Monoclinic Sb2PAsS6 from first principles

Sb2PAsS6 was modelled from V2PAsS6 (Cm; itself made from VPS3 by substitution) by replacing V by Sb.

Method
GPAW relaxed the cell in PBE+D3(BJ), with GPAW's PBE PAW data sets, plane waves to 550 eV, Gaussian smearing of 0.1 eV, D3(BJ) dispersion.

Computing times, on virtual CPUs of a shared server
Method | k-points | One run
PBE+D3(BJ) (GPAW) | 7×7×6 | 3.6 min on 8 CPUs
One run is the wall time to compute the 10-atom cell from scratch, at fixed geometry with those k-points, plus any analysis of its bands, orbitals and charges, which differs between methods.

A machine-learned potential finds that this structure, once disturbed, distorts and gains at least 16 meV per atom. The formation energy's elemental references include orthorhombic P and the S8 molecule. In PBE+D3(BJ), the conduction edge lies off the points of symmetry and was only roughly located, which at times puts the electron mass 10% or more off. In PBE+D3(BJ), the valence edge lies off the points of symmetry and was only roughly located, which at times puts the hole mass 10% or more off.

Properties
Property | PBE+D3(BJ)
Band gap (eV) | 1.20
Formation energy (eV/atom) | −0.261
Volume per atom (Å³) | 24.32
Harmonic-mean electron mass (m_e) | 0.592
Harmonic-mean hole mass (m_e) | 0.76

In PBE+D3(BJ) the gap is indirect; the valence edge is mainly S p; the conduction edge is mainly Sb p, S p and As p.

Structure
The crystal is monoclinic (Cm). Its primitive cell in extended XYZ format, in Å:
10
Lattice="3.3414 -5.8521 -0.059 3.3414 5.8521 -0.059 -2.3594 0 6.2611" pbc="T T T"
P 0.034 0 0.925
S 4.789 0 1.544
S 0.08 0 4.744
S 0.989 -1.676 1.65
S 0.989 1.676 1.65
S 3.063 2.192 4.649
S 3.063 -2.192 4.649
Sb 3.33 1.974 -0.004
Sb 3.33 -1.974 -0.004
As 4.308 0 4.651

Sb has 6 S at 2.61 to 2.90 Å; As has 1 P at 2.42 and 3 S at 2.45 to 2.52 Å.